Relaxed structures: KZnLaH6

One point defect at a time was put into KZnLaH6: H vacancy (site 2 of 2); K vacancy. The perfect cell has 54 atoms. Its lattice was held, and the atoms relaxed.

A neutral H vacancy (site 2 of 2) in KZnLaH6 (P3m1), 54-atom cell, relaxed in PBEsol:
53
Lattice="0 0 8.3789 0 8.9626 0 -7.7618 -4.4813 0" pbc="T T T"
Zn -5.186 -0.012 0.071
Zn -2.576 4.47 0.071
H -6.574 -0.872 0.941
H -3.784 -0.818 0.943
H -5.174 1.594 0.947
H -1.188 3.609 0.941
H -6.365 3.656 0.924
H -3.978 3.663 0.943
H -2.588 6.075 0.947
H -1.397 8.137 0.924
K -2.586 1.479 1.136
K -5.176 5.961 1.136
K 0 5.965 1.131
La -5.177 2.985 3.129
La -2.585 7.467 3.129
H -6.511 -3.731 3.191
H -5.184 -1.451 3.213
H -6.436 0.738 3.217
H -3.911 0.735 3.207
H -1.251 0.75 3.191
H -2.578 3.03 3.213
La 0 3.018 3.157
H -3.85 5.217 3.207
H -1.325 5.219 3.217
H 0 7.512 3.193
Zn -5.164 0.005 4.244
Zn 0 0.011 4.218
Zn -2.598 4.487 4.244
H -6.57 -0.796 5.138
H -3.778 -0.805 5.128
H -1.396 -0.802 5.12
H -5.166 1.61 5.131
H 0 1.608 5.145
H -6.366 3.68 5.12
H -3.983 3.677 5.128
H -1.192 3.685 5.138
H -2.596 6.091 5.131
K -5.18 -2.991 5.319
K -2.581 1.49 5.319
K 0 5.992 5.317
La -2.622 -1.514 7.327
La -5.14 2.967 7.327
La 0 3.019 7.279
H -6.52 -3.684 7.447
H -5.172 -1.457 7.393
H -6.429 0.742 7.399
H -3.918 0.73 7.401
H -1.242 0.798 7.447
H -2.59 3.025 7.393
H -3.844 5.211 7.401
H -1.332 5.224 7.399
H 0 7.51 7.371
Zn 0 8.92 8.356

A neutral K vacancy in KZnLaH6 (P3m1), 54-atom cell, relaxed in PBEsol:
{"group": "P31m", "cell": {"a": 8.963, "c": 8.379}, "sites": [["H", "3c", 0, 0.1705, 0.1169], ["H", "3c", 0, 0.1727, 0.6181], ["H", "3c", 0, 0.5129, 0.8863], ["H", "3c", 0, 0.5138, 0.3906], ["H", "6d", 0.1538, 0.8208, 0.8864], ["H", "6d", 0.1561, 0.8228, 0.3883], ["H", "6d", 0.1614, 0.4931, 0.1145], ["H", "6d", 0.164, 0.4947, 0.6194], ["K", "1a", 0, 0, 0.3646], ["K", "2b", "1/3", "2/3", 0.365], ["K", "2b", "1/3", "2/3", 0.8657], ["La", "3c", 0, 0.6701, 0.1223], ["La", "3c", 0, 0.6773, 0.6317], ["Zn", "3c", 0, 0.3259, 0.9895], ["Zn", "3c", 0, 0.3371, 0.4971]]}
